Relaxed structures: Hf3ZrSe8

In Hf3ZrSe8, one Se atom in 16 (site 3 of 4) was replaced by P, Sb or Bi. All runs used one cell of 24 atoms, in which the atoms and the lattice relaxed.

Hf3ZrSe8 (P2/m), relaxed in PBE+D3(BJ) (VASP):
{"group": "P2/m", "cell": {"a": 6.457, "b": 3.728, "c": 12.12, "beta": 90.01}, "sites": [["Hf", "1a", 0, 0, 0], ["Hf", "1c", 0, 0, 0.5], ["Hf", "1e", 0.5, 0.5, 0], ["Se", "2m", 0.3309, 0, 0.3686], ["Se", "2m", 0.3333, 0, 0.8698], ["Se", "2n", 0.1643, 0.5, 0.6308], ["Se", "2n", 0.1667, 0.5, 0.1301], ["Zr", "1h", 0.5, 0.5, 0.5]]}

P substituting for Se (site 3 of 4) in Hf3ZrSe8 (P2/m), 1 in 16, relaxed in PBE+D3(BJ) (VASP):
24
Lattice="-6.4331 3.7152 -0.001 6.4331 3.7152 0.001 -0.0017 3.7152 -11.9694" pbc="T T T"
Hf 0 3.715 -11.966
Hf -3.218 5.574 -11.961
Hf 3.215 5.572 -11.96
Hf -0.001 7.43 -11.936
Se 1.077 5.559 -10.37
Se -2.159 7.43 -10.368
Se 4.29 7.43 -10.385
Se 1.077 9.302 -10.37
Se -1.048 5.578 -7.592
Se 5.385 5.568 -7.59
Se 2.112 7.43 -7.602
P 2.13 3.715 -7.481
Hf 0.039 3.715 -6.021
Zr 3.19 5.529 -6.034
Zr -3.243 5.616 -6.035
Hf -0.001 7.43 -6.002
Se -2.129 3.715 -4.43
Se -5.384 5.561 -4.4
Se 1.049 5.585 -4.399
Se -2.12 7.43 -4.395
Se -1.069 1.867 -1.566
Se -4.285 3.715 -1.578
Se 2.138 3.715 -1.562
Se -1.069 5.563 -1.566

Sb substituting for Se (site 3 of 4) in Hf3ZrSe8 (P2/m), 1 in 16, spin-polarized, relaxed in PBE+D3(BJ) (VASP):
24
Lattice="-6.4501 3.7046 -0.0078 6.4501 3.7046 0.0078 -0.0146 3.7046 -12.1999" pbc="T T T"
Hf -0.012 7.409 -12.189
Se 1.071 5.543 -10.617
Se -2.174 7.409 -10.621
Se 4.288 7.409 -10.621
Se 1.071 9.275 -10.617
Sb 2.137 3.705 -7.988
Se -1.064 5.552 -7.676
Se 5.387 5.562 -7.668
Se 2.119 7.409 -7.693
Hf -0.01 7.409 -6.095
Hf -0.036 3.705 -6.031
Zr -3.226 5.549 -6.046
Zr 3.224 5.565 -6.038
Se -5.405 5.548 -4.485
Se 1.045 5.566 -4.477
Se -2.136 7.409 -4.469
Se -2.147 3.705 -4.444
Se -1.069 1.861 -1.591
Se -4.301 3.705 -1.6
Se 2.141 3.705 -1.587
Se -1.069 5.548 -1.591
Hf -3.221 5.56 -0.023
Hf 3.229 5.554 -0.015
Hf -0.001 7.409 -0.016

Bi substituting for Se (site 3 of 4) in Hf3ZrSe8 (P2/m), 1 in 16, spin-polarized, relaxed in PBE+D3(BJ) (VASP):
24
Lattice="-6.4271 3.6861 -0.0044 6.4271 3.6861 0.0044 -0.0084 3.6861 -12.3897" pbc="T T T"
Se 1.065 5.527 -10.83
Se -2.146 7.372 -10.832
Se 4.279 7.372 -10.819
Se 1.065 9.218 -10.83
Bi 2.126 3.686 -8.215
Se -1.058 5.514 -7.754
Se 2.123 7.372 -7.787
Se 5.37 5.544 -7.75
Hf -0.004 7.372 -6.17
Hf -0.049 3.686 -6.059
Zr -3.201 5.506 -6.071
Zr 3.226 5.552 -6.066
Se -2.141 3.686 -4.461
Se -5.381 5.515 -4.533
Se 1.046 5.543 -4.529
Se -2.121 7.372 -4.524
Se -1.071 1.846 -1.631
Se -4.288 3.686 -1.623
Se 2.14 3.686 -1.627
Se -1.071 5.526 -1.631
Hf 0.001 3.686 -0.034
Hf -3.209 5.535 -0.043
Hf 3.218 5.524 -0.038
Hf -0.003 7.372 -0.04
